Relaxed structures: Hf2Pd3In

Films of Hf2Pd3In with (10-10) faces were cut to different thicknesses. Each has the bulk's composition, and bare surfaces. Indices refer to the conventional cell of the ordered crystal (P-3m1). On the cubic axes of the simpler crystal in which In and Hf aren't told apart, (10-10) is of the type {211}. The in-plane lattice was held at the bulk's, and all atoms relaxed.

Hf2Pd3In (P-3m1), relaxed in r2SCAN+rVV10:
{"group": "P-3m1", "cell": {"a": 4.629, "c": 11.431}, "sites": [["Hf", "1a", 0, 0, 0], ["Hf", "1b", 0, 0, 0.5], ["Hf", "2d", "1/3", "2/3", 0.1772], ["In", "2d", "1/3", "2/3", 0.6679], ["Pd", "2c", 0, 0, 0.2424], ["Pd", "2d", "1/3", "2/3", 0.4231], ["Pd", "2d", "1/3", "2/3", 0.9357]]}

The (10-10) surface of Hf2Pd3In (P-3m1), 4.0 Å film, relaxed in r2SCAN:
12
Lattice="4.6464 0 0 0 11.4833 0 0 0 15.6658" pbc="T T F"
In 0 7.6 6.442
Pd 0 4.767 6.629
Pd 0 10.495 6.592
Hf 0 1.942 6.75
Pd 2.323 2.918 7.599
Hf 2.323 0 7.833
Hf 2.323 5.742 7.833
Pd 2.323 8.565 8.066
Hf 0 9.541 8.916
Pd 0 6.716 9.037
Pd 0 0.988 9.074
In 0 3.883 9.223

The (10-10) surface of Hf2Pd3In (P-3m1), 4.0 Å film, relaxed in PBEsol:
12
Lattice="4.6176 0 0 0 11.4035 0 0 0 15.6658" pbc="T T F"
In 0 7.561 6.449
Pd 0 4.735 6.643
Pd 0 10.417 6.628
Hf 0 1.931 6.718
Pd 2.309 2.899 7.593
Hf 2.309 0 7.833
Hf 2.309 5.702 7.833
Pd 2.309 8.505 8.072
Hf 0 9.473 8.947
Pd 0 0.986 9.037
Pd 0 6.668 9.023
In 0 3.842 9.217

The (10-10) surface of Hf2Pd3In (P-3m1), 8.0 Å film, relaxed in r2SCAN:
24
Lattice="4.6464 0 0 0 11.4833 0 0 0 19.6645" pbc="T T F"
Hf 0 2.061 6.646
In 0 7.674 6.596
Pd 0 4.843 6.76
Pd 0 10.576 6.779
Pd 2.323 2.927 7.576
Hf 2.323 0.037 7.691
Hf 2.323 5.831 7.745
Pd 2.323 8.726 7.849
In 0 3.775 9.234
Hf 0 9.52 9.234
Pd 0 0.809 9.376
Pd 0 6.626 9.372
Pd 2.323 4.857 10.293
Pd 2.323 10.674 10.289
Hf 2.323 1.963 10.431
In 2.323 7.708 10.431
Pd 0 2.758 11.815
Hf 0 5.652 11.92
Hf 0 11.447 11.974
Pd 0 8.557 12.088
Pd 2.323 0.907 12.885
Pd 2.323 6.64 12.904
Hf 2.323 9.422 13.019
In 2.323 3.809 13.069

The (10-10) surface of Hf2Pd3In (P-3m1), 8.0 Å film, relaxed in PBEsol:
24
Lattice="4.6176 0 0 0 11.4035 0 0 0 19.6645" pbc="T T F"
In 0 7.636 6.608
Hf 0 2.06 6.671
Pd 0 4.827 6.792
Pd 0 10.51 6.819
Pd 2.309 2.962 7.586
Hf 2.309 0.061 7.711
Hf 2.309 5.821 7.762
Pd 2.309 8.706 7.851
In 0 3.737 9.244
Hf 0 9.44 9.248
Pd 0 0.79 9.363
Pd 0 6.561 9.359
Pd 2.309 4.843 10.305
Pd 2.309 10.613 10.302
Hf 2.309 1.963 10.416
In 2.309 7.667 10.42
Pd 0 2.698 11.814
Hf 0 5.582 11.903
Hf 0 11.343 11.954
Pd 0 8.441 12.078
Pd 2.309 0.893 12.845
Pd 2.309 6.577 12.873
Hf 2.309 9.344 12.993
In 2.309 3.767 13.056

The (10-10) surface of Hf2Pd3In (P-3m1), 12.0 Å film, relaxed in r2SCAN:
36
Lattice="4.6464 0 0 0 11.4833 0 0 0 23.6632" pbc="T T F"
In 0 7.654 6.536
Hf 0 2.043 6.624
Pd 0 4.835 6.703
Pd 0 10.565 6.691
Pd 2.323 2.884 7.566
Hf 2.323 11.477 7.655
Hf 2.323 5.807 7.755
Pd 2.323 8.642 7.943
In 0 3.89 9.198
Hf 0 9.565 9.155
Pd 0 0.886 9.277
Pd 0 6.75 9.297
Hf 2.323 2.072 10.334
Pd 2.323 10.8 10.342
Pd 2.323 4.957 10.4
In 2.323 7.762 10.602
Hf 0 0 11.832
Pd 0 2.72 11.758
Hf 0 5.742 11.832
Pd 0 8.763 11.906
In 2.323 3.721 13.061
Pd 2.323 0.683 13.322
Pd 2.323 6.526 13.263
Hf 2.323 9.411 13.329
Pd 0 4.733 14.367
Pd 0 10.597 14.386
Hf 0 1.919 14.509
In 0 7.593 14.465
Pd 2.323 2.841 15.72
Hf 2.323 5.677 15.908
Hf 2.323 0.006 16.008
Pd 2.323 8.6 16.097
Pd 0 0.918 16.972
Pd 0 6.648 16.96
Hf 0 9.44 17.039
In 0 3.829 17.128

The (10-10) surface of Hf2Pd3In (P-3m1), 12.0 Å film, relaxed in PBEsol:
36
Lattice="4.6176 0 0 0 11.4035 0 0 0 23.6632" pbc="T T F"
In 0 7.615 6.558
Hf 0 2.04 6.657
Pd 0 4.815 6.743
Pd 0 10.504 6.741
Pd 2.309 2.908 7.597
Hf 2.309 0.013 7.693
Hf 2.309 5.787 7.781
Pd 2.309 8.613 7.949
In 0 3.851 9.218
Hf 0 9.489 9.179
Pd 0 0.855 9.283
Pd 0 6.686 9.301
Hf 2.309 2.063 10.349
Pd 2.309 4.928 10.415
Pd 2.309 10.719 10.371
In 2.309 7.71 10.602
Hf 0 0 11.832
Pd 0 2.707 11.758
Hf 0 5.702 11.832
Pd 0 8.696 11.905
In 2.309 3.693 13.061
Pd 2.309 6.476 13.248
Pd 2.309 0.684 13.292
Hf 2.309 9.341 13.315
Pd 0 4.717 14.362
In 0 7.552 14.445
Pd 0 10.548 14.38
Hf 0 1.914 14.485
Pd 2.309 2.791 15.715
Hf 2.309 5.616 15.883
Hf 2.309 11.39 15.971
Pd 2.309 8.496 16.066
Pd 0 0.9 16.922
Pd 0 6.589 16.92
Hf 0 9.364 17.006
In 0 3.788 17.105

The (10-10) surface of Hf2Pd3In (P-3m1), 12.0 Å film, relaxed in r2SCAN+rVV10:
36
Lattice="4.6288 0 0 0 11.432 0 0 0 23.6632" pbc="T T F"
In 0 7.622 6.543
Hf 0 2.038 6.622
Pd 0 4.813 6.719
Pd 0 10.514 6.711
Pd 2.314 2.87 7.592
Hf 2.314 11.428 7.671
Hf 2.314 5.781 7.768
Pd 2.314 8.604 7.956
In 0 3.865 9.205
Hf 0 9.516 9.168
Pd 0 0.88 9.28
Pd 0 6.712 9.297
Hf 2.314 2.06 10.348
Pd 2.314 4.927 10.41
Pd 2.314 10.743 10.357
In 2.314 7.722 10.604
Hf 0 0 11.832
Pd 0 2.718 11.76
Hf 0 5.716 11.832
Pd 0 8.714 11.903
In 2.314 3.71 13.06
Pd 2.314 0.689 13.307
Pd 2.314 6.505 13.254
Hf 2.314 9.372 13.315
Pd 0 4.72 14.366
Pd 0 10.552 14.383
Hf 0 1.916 14.495
In 0 7.567 14.458
Pd 2.314 2.828 15.707
Hf 2.314 5.651 15.895
Hf 2.314 0.004 15.992
Pd 2.314 8.562 16.071
Pd 0 6.619 16.944
Pd 0 0.918 16.952
Hf 0 9.394 17.042
In 0 3.81 17.12
